Relaxed structures from a DFT study of β-Ga2O3 (C2/m) with Y on 4.17% of the Ga sites (1.6×10²¹ cm⁻³); periodic array of neutral dopants, site beside 6 O, at the undoped r2SCAN lattice

They can include metastable forms, forms that only their symmetry keeps from distorting, and reference structures, such as a clean host or a free molecule. Many lattices were held, and may come from another functional.

A doped cell (23 Ga, 36 O and 1 Y atoms), relaxed in r2SCAN on the undoped crystal's lattice:
60
Lattice="4.7396 4.5596 5.6432 -4.7396 4.5596 -5.6432 -7.5168 4.5596 5.6385" pbc="T T T"
Ga -4.028 4.51 -3.963
O -3.532 4.569 -2.189
Ga -6.837 7.599 -1.647
O -5.79 6.103 -1.378
Ga -3.903 6.071 -0.955
O -8.17 7.599 -0.353
O -2.014 3.04 -0.34
O -2.021 6.058 -0.304
O -10.228 9.12 0.344
O -4.091 4.552 0.371
O -4.103 7.599 0.429
Ga -8.355 6.071 1.033
Ga -8.355 9.128 1.033
Ga -2.205 1.498 1.07
Ga -2.205 4.582 1.07
Ga -2.227 7.599 1.092
O -0.352 1.388 1.386
O -0.352 4.692 1.386
O -6.455 6.061 1.376
O -0.32 7.599 1.403
O -6.455 9.138 1.376
Ga -5.484 7.599 1.635
Y 0.854 3.04 1.713
Ga -5.428 4.565 1.664
Ga 0.711 6.129 1.68
O -2.529 3.04 2.214
O -2.607 6.083 2.241
O -8.708 7.599 2.194
O -2.607 9.116 2.241
O -8.761 10.677 2.18
O -4.944 4.538 3.428
O -4.922 7.599 3.352
O -4.944 10.661 3.428
O 1.208 6.07 3.454
O 1.342 3.04 3.698
Ga -2.03 6.067 3.972
Ga -8.216 7.599 3.966
Ga -2.03 9.132 3.972
Ga -8.256 10.638 3.972
O -7.214 6.073 4.236
O -7.214 9.126 4.236
O -7.245 12.159 4.249
O -1.05 4.536 4.265
O -1.051 7.599 4.272
Ga -5.264 6.086 4.51
Ga -5.264 9.113 4.51
Ga 0.858 7.599 4.599
Ga -5.338 12.159 4.605
Ga 0.837 4.568 4.688
O 2.718 4.581 5.339
O -3.366 6.033 5.266
O -3.366 9.166 5.266
O -5.3 7.599 5.77
O 0.649 6.087 6.014
O -5.488 10.638 5.988
Ga -3.523 7.599 6.603
O -1.67 7.599 7.017
Ga -0.688 6.074 7.307
O -4.021 9.081 7.823
Ga -3.516 9.12 9.615

A doped cell (23 Ga, 36 O and 1 Y atoms), relaxed in r2SCAN on the undoped crystal's lattice:
60
Lattice="4.7396 4.5596 5.6432 -4.7396 4.5596 -5.6432 -7.5168 4.5596 5.6385" pbc="T T T"
Ga -4.034 4.548 -3.976
O -3.613 4.542 -2.2
Ga -6.842 7.597 -1.675
O -5.828 6.092 -1.391
Ga -3.922 6.086 -1.067
O -2.029 3.038 -0.366
O -8.159 7.598 -0.355
O -2.045 6.09 -0.332
O -4.058 4.581 0.323
O -4.098 7.598 0.337
O -10.255 9.085 0.329
Ga -2.206 1.515 1.033
Ga -2.206 4.561 1.034
Ga -8.326 6.129 1.027
Ga -8.326 9.068 1.027
Ga -2.223 7.598 1.06
O -0.306 7.598 1.333
O -0.321 1.496 1.39
O -0.321 4.581 1.389
O -6.398 6.066 1.393
O -6.399 9.132 1.391
Ga 0.632 3.038 1.642
Ga -5.306 4.603 1.687
Ga 0.705 6.089 1.667
Ga -5.416 7.599 1.669
O -2.586 3.038 2.193
O -2.6 6.073 2.204
O -8.682 7.599 2.198
O -2.598 9.123 2.204
O -8.825 10.391 2.324
O 1.197 3.039 3.402
O 1.126 6.094 3.443
O -4.912 7.599 3.439
O -4.929 4.564 3.464
O -4.929 10.634 3.463
Ga -2.098 6.058 3.969
Ga -8.213 7.6 3.964
Ga -2.098 9.139 3.969
Ga -8.23 10.58 4.039
O -7.264 12.159 4.078
O -1.089 4.545 4.25
O -7.201 6.1 4.292
O -1.133 7.599 4.266
O -7.2 9.1 4.29
Ga 0.816 4.551 4.575
Ga -5.308 6.082 4.6
Ga 0.79 7.598 4.602
Ga -5.308 9.118 4.599
Ga -5.342 12.158 4.583
O 2.694 4.547 5.311
O -3.429 5.971 5.264
O -3.428 9.227 5.264
O -5.593 7.6 5.947
O 0.681 6.056 5.965
O -5.516 10.672 5.973
Y -3.552 7.598 6.881
O -1.432 7.599 7.02
Ga -0.567 6.035 7.328
O -4.083 9.367 7.967
Ga -3.49 9.179 9.682
